Computed properties of FeNiSi2 (P4/mmm)

FeNiSi2 was modelled from MnCoSi2 (P4/mmm) by replacing Mn by Fe, then replacing Co by Ni.

Our DFT code relaxed the cell in r2SCAN, with our DFT code's soft PAW datasets, plane waves to 500 eV, Gaussian smearing of 0.1 eV. A copy was also relaxed with the hybrid HSE06 (our DFT code) and PBEsol (our DFT code).

Computing times, on virtual CPUs of a shared AMD EPYC server
Method | k-points | One run
r2SCAN (our DFT code) | 10×10×14 | 62 s on 1 CPU
PBEsol (our DFT code) | 10×10×14 | 37 s on 1 CPU
r2SCAN+SOC (VASP) | 10×10×14 | not given
SCAN (VASP) | 10×10×14 | not given
mBEEF (VASP) | 10×10×14 | not given
HSE06 (our DFT code) | 8×8×11 | 44 s on 4 CPUs
RPA@PBEsol (VASP) | n/a | not given
PBEsol+DMFT (w2dynamics) | 22×18×18 | not given
One run is the wall time to compute the 4-atom cell from scratch, at fixed geometry with those k-points, plus any analysis of its bands, orbitals and charges, which differs between methods. The RPA's time for a cell covers about twenty starts of its program, on the primitive cell and several k-meshes, which count as one run. DMFT's k-points and times are for primitive cells, which can have fewer atoms, and one run covers its bands and all the iterations of its loop.

A machine-learned potential finds that this structure, once disturbed, distorts and gains at least 16 meV per atom. r2SCAN tends to overstate a metal's moments. HSE06 tends to make a metal's bands too wide and its moments too large, so a GGA is often nearer to measurement. Bulk FeNiSi2 was computed with parallel spins. At its relaxed geometry under PBEsol, one antiparallel start ends within 15 meV per magnetic atom, so the true order is left open. That test may not hold for r2SCAN, which finds much larger moments.

The crystal is tetragonal (P4/mmm). Its primitive cell in JSON:
{"lattice_angstrom": [[3.8547, 0.0, 0.0], [0.0, 3.8547, 0.0], [0.0, 0.0, 2.8903]], "species": ["Si", "Si", "Fe", "Ni"], "fractional": [[0.0, 0.5, 0.5], [0.5, 0.0, 0.5], [0.0, 0.0, 0.0], [0.5, 0.5, 0.0]]}

At 0 K, r2SCAN finds no imaginary vibration at the zone centre. The RPA's numerical error is about 5 meV per atom in a crystal with a clear gap and 15 in one without (40 in a magnetic metal), or at times three times that, so it doesn't resolve smaller differences. Its formation energies count from magnetic elements whose own energies can be 0.1 to 0.2 eV per atom off. In RPA@PBEsol (VASP), at the r2SCAN geometry and so with some strain energy, this crystal's formation energy from the elements is −0.199 eV/atom.

Property | Method and value
Formation energy (eV/atom) | r2SCAN gives −0.249, HSE06 gives −0.190, PBEsol gives −0.462
Spin moment per atom (μB) | r2SCAN gives 0.36, HSE06 gives 0.40, PBEsol gives 0.17
Volume per atom (Å³) | r2SCAN gives 10.74, HSE06 gives 10.78, PBEsol gives 10.63
Bulk modulus (GPa) | HSE06 gives 198, PBEsol gives 210

It has no band gap in r2SCAN. It has none in HSE06 either. Dynamical mean-field theory (PBEsol+DMFT in w2dynamics; U = 6.6 eV and J = 0.82 eV on Fe d; U = 8.5 eV and J = 0.93 eV on Ni d) describes the paramagnet at 600 K. Such results depend on U and J. The paramagnet is a Fermi liquid. It has a mass enhancement of 1.6 and no large unscreened d moment.